Crystal record: Nb2WTaO8 (Pmmm)

Nb2WTaO8 was derived from Nb2WVO8 (Pmmm; itself made from NbO2 by substitution) by replacing V by Ta.

Method
PBEsol: plane-wave DFT (VASP), gave the structure
PET-OMat-S: machine-learned potential, relaxed for itself

Computing times, on virtual CPUs of a shared server
Method | k-points | One run
PBEsol (VASP) | 12×5×5 | 1.8 min on 4 CPUs
r2SCAN (VASP) | 12×5×5 | 3.9 min on 4 CPUs
PET-OMat-S | n/a | under 1 s on 1 CPU
One run is the wall time to compute the 12-atom cell from scratch, at fixed geometry with those k-points, plus any analysis of its bands, orbitals and charges, which differs between methods.

A machine-learned potential finds that this structure, once disturbed, distorts and gains at least 6 meV per atom. The density of states is a broadened average over interpolated bands, and can be 20% or more from the value at the Fermi level itself.

Properties
Property | Method and value
Formation energy (eV/atom) | PBEsol gives −2.468
Volume per atom (Å³) | PBEsol gives 11.50, PET-OMat-S gives 12.40
Bulk modulus (GPa) | PET-OMat-S gives 211
Density of states within 0.4 eV of E_F (states/eV per atom) | PBEsol gives 0.45

It has no band gap in PBEsol, and the states at the Fermi level are mainly Nb d and W d.

Stability
At 0 K, PET-OMat-S finds it unstable, with imaginary vibration in a supercell of 24 atoms (down to 224i cm⁻¹).

Structure
The crystal is orthorhombic (Pmmm). Its primitive cell in extended XYZ format, in Å:
12
Lattice="2.8211 0 0 0 6.9798 0 0 0 7.0084" pbc="T T T"
O 0 0 2.029
O 1.411 1.983 3.504
O 0 0 4.979
O 1.411 4.997 3.504
O 0 3.49 5.502
O 1.411 5.487 0
O 0 3.49 1.507
O 1.411 1.492 0
Ta 0 3.49 3.504
Nb 0 0 0
Nb 1.411 3.49 0
W 1.411 0 3.504